Ge5C3 (P-43m)

Ge5C3 was derived from C (Fd-3m) by replacing 62.5% of the C by Si in an ordered pattern, then replacing Si by Ge.

Method
The geometry is from PBE (GPAW, 500 eV cutoff) under symmetry constraints. Values from the machine-learned potential PET-OMat-S and SCAN (VASP) follow a separate relaxation.

Computing times, on virtual CPUs of a shared server
Method | k-points | One run
PBE (GPAW) | 6×6×6 | 39 s on 2 CPUs
SCAN (VASP) | 6×6×6 | not given
PBE0 (PySCF) | 3×3×3 | not given
PET-OMat-S | n/a | under 1 s on 1 CPU
One run is the wall time to compute the 8-atom cell from scratch, at fixed geometry with those k-points, plus any analysis of its bands, orbitals and charges, which differs between methods.

The formation energy's elemental references include diamond-cubic C.

Structure
The crystal is cubic (P-43m). Its primitive cell in JSON:
{"lattice_angstrom": [[-4.9177, 0.0, 0.0], [0.0, -4.9177, 0.0], [0.0, 0.0, 4.9177]], "species": ["C", "C", "C", "Ge", "Ge", "Ge", "Ge", "Ge"], "fractional": [[0.0, 0.0, 0.0], [0.0, 0.5, 0.5], [0.5, 0.5, 0.0], [0.5, 0.0, 0.5], [0.231, 0.731, 0.231], [0.231, 0.269, 0.769], [0.769, 0.731, 0.769], [0.769, 0.269, 0.231]]}

Properties
Property | Method and value
Formation energy (eV/atom) | PBE gives 0.602, PET-OMat-S gives 0.573, SCAN gives 0.620
Volume per atom (Å³) | PBE gives 14.87, PET-OMat-S gives 14.71, SCAN gives 14.54
Bulk modulus (GPa) | PBE gives 124, PET-OMat-S gives 125

It has no band gap in PBE.

Stability
At 0 K, PBE finds no imaginary vibration at the zone centre. In PBE it is unstable against its elements.